Relaxed structures: HfTiO4

One point defect at a time was put into HfTiO4: Ti vacancy; Hf-on-Ti antisite; Hf vacancy. The perfect cell has 30 atoms. Its lattice was held, and the atoms relaxed.

HfTiO4 (I-4m2), relaxed in r2SCAN (VASP):
{"group": "I-4m2", "cell": {"a": 3.887, "c": 10.046}, "sites": [["Hf", "2a", 0, 0, 0], ["O", "4e", 0, 0, 0.2126], ["O", "4f", 0, 0.5, 0.0534], ["Ti", "2c", 0, 0.5, 0.25]]}

A neutral Ti vacancy in HfTiO4 (I-4m2), 30-atom cell, relaxed in r2SCAN (VASP):
{"group": "I-4", "cell": {"a": 8.692, "c": 10.046}, "sites": [["Hf", "2a", 0, 0, 0], ["Hf", "8g", 0.0865, 0.6938, 0.5152], ["O", "4e", 0, 0, 0.2408], ["O", "4f", 0, 0.5, 0.57], ["O", "8g", 0.047, 0.7757, 0.7285], ["O", "8g", 0.0754, 0.2096, 0.0536], ["O", "8g", 0.104, 0.7054, 0.2984], ["O", "8g", 0.116, 0.225, 0.4471], ["Ti", "8g", 0.0955, 0.2175, 0.2484]]}

A neutral Hf-on-Ti antisite in HfTiO4 (I-4m2), 30-atom cell, relaxed in r2SCAN (VASP):
{"group": "I-4", "cell": {"a": 8.692, "c": 10.046}, "sites": [["Hf", "2a", 0, 0, 0], ["Hf", "2d", 0, 0.5, 0.75], ["Hf", "8g", 0.1034, 0.7016, 0.497], ["O", "4e", 0, 0, 0.2137], ["O", "4f", 0, 0.5, 0.5437], ["O", "8g", 0.0967, 0.1995, 0.4484], ["O", "8g", 0.1009, 0.6997, 0.2857], ["O", "8g", 0.103, 0.1965, 0.0552], ["O", "8g", 0.1045, 0.7053, 0.7078], ["Ti", "8g", 0.0965, 0.1997, 0.252]]}

A neutral Hf-on-Ti antisite in HfTiO4 (I-4m2), 30-atom cell, relaxed in PBEsol (Quantum ESPRESSO):
{"group": "I-4", "cell": {"a": 8.687, "c": 10.041}, "sites": [["Hf", "2a", 0, 0, 0], ["Hf", "2d", 0, 0.5, 0.75], ["Hf", "8g", 0.1039, 0.7018, 0.4968], ["O", "4e", 0, 0, 0.2146], ["O", "4f", 0, 0.5, 0.5434], ["O", "8g", 0.0961, 0.199, 0.4477], ["O", "8g", 0.1007, 0.6995, 0.2847], ["O", "8g", 0.104, 0.1957, 0.0564], ["O", "8g", 0.1054, 0.7057, 0.7079], ["Ti", "8g", 0.0957, 0.1997, 0.2522]]}

A neutral Hf vacancy in HfTiO4 (I-4m2), 30-atom cell, spin-polarized, relaxed in r2SCAN (VASP):
{"group": "I-4", "cell": {"a": 8.692, "c": 10.046}, "sites": [["Hf", "8g", 0.1039, 0.6998, 0.4975], ["O", "4e", 0, 0, 0.2557], ["O", "4f", 0, 0.5, 0.553], ["O", "8g", 0.0925, 0.708, 0.2817], ["O", "8g", 0.0991, 0.6978, 0.7121], ["O", "8g", 0.1006, 0.202, 0.4509], ["O", "8g", 0.1049, 0.1984, 0.0672], ["Ti", "2d", 0, 0.5, 0.75], ["Ti", "8g", 0.1165, 0.2123, 0.2438]]}
